Relaxed structures: Zr3MoC4

The amount of Sc in Zr3MoC4 was varied, by putting it in place of one Zr atom (site 2 of 2) in cells of 32 and 16 atoms. In each cell the atoms and the lattice relaxed.

Sc substituting for Zr (site 2 of 2) in Zr3MoC4 (C2/m), 8.33% Sc, relaxed in PBEsol (VASP):
{"group": "P-1", "cell": {"a": 7.211, "b": 7.223, "c": 8.545, "alpha": 65.09, "beta": 75.37, "gamma": 72.56}, "sites": [["C", "2i", 0.0304, 0.2077, 0.3516], ["C", "2i", 0.1029, 0.654, 0.0347], ["C", "2i", 0.1471, 0.0959, 0.7149], ["C", "2i", 0.2191, 0.5427, 0.3986], ["C", "2i", 0.2798, 0.9568, 0.1016], ["C", "2i", 0.3513, 0.4044, 0.7843], ["C", "2i", 0.3991, 0.8449, 0.4657], ["C", "2i", 0.4701, 0.2913, 0.1479], ["Mo", "2i", 0.1245, 0.8729, 0.3732], ["Mo", "2i", 0.3729, 0.628, 0.1235], ["Sc", "1a", 0, 0, 0], ["Zr", "1h", 0.5, 0.5, 0.5], ["Zr", "2i", 0.0629, 0.4405, 0.6859], ["Zr", "2i", 0.186, 0.3067, 0.065], ["Zr", "2i", 0.249, 0.7506, 0.7506], ["Zr", "2i", 0.3137, 0.1917, 0.4335], ["Zr", "2i", 0.4341, 0.0588, 0.8154]]}

Sc substituting for Zr (site 2 of 2) in Zr3MoC4 (C2/m), 16.7% Sc, relaxed in PBEsol (VASP):
16
Lattice="-5.3497 1.6119 0.0091 0.9896 3.2232 -5.4978 0.989 -3.2267 -5.4999" pbc="T T T"
C -2.482 1.609 -8.891
C 0.091 -0.003 -7.598
Zr -1.412 -1.617 -6.874
Zr -1.396 1.613 -6.874
C -2.923 -0.001 -6.249
C -2.922 3.221 -6.25
Zr 0.989 -0.002 -5.499
C -0.449 -1.612 -4.739
C -0.448 1.609 -4.74
Zr -1.975 -0.005 -4.115
Zr -1.959 3.226 -4.114
C -3.462 1.612 -3.391
Mo 0.494 -1.613 -2.75
Mo 0.495 1.612 -2.749
C -0.889 0 -2.097
Sc 0 0 0
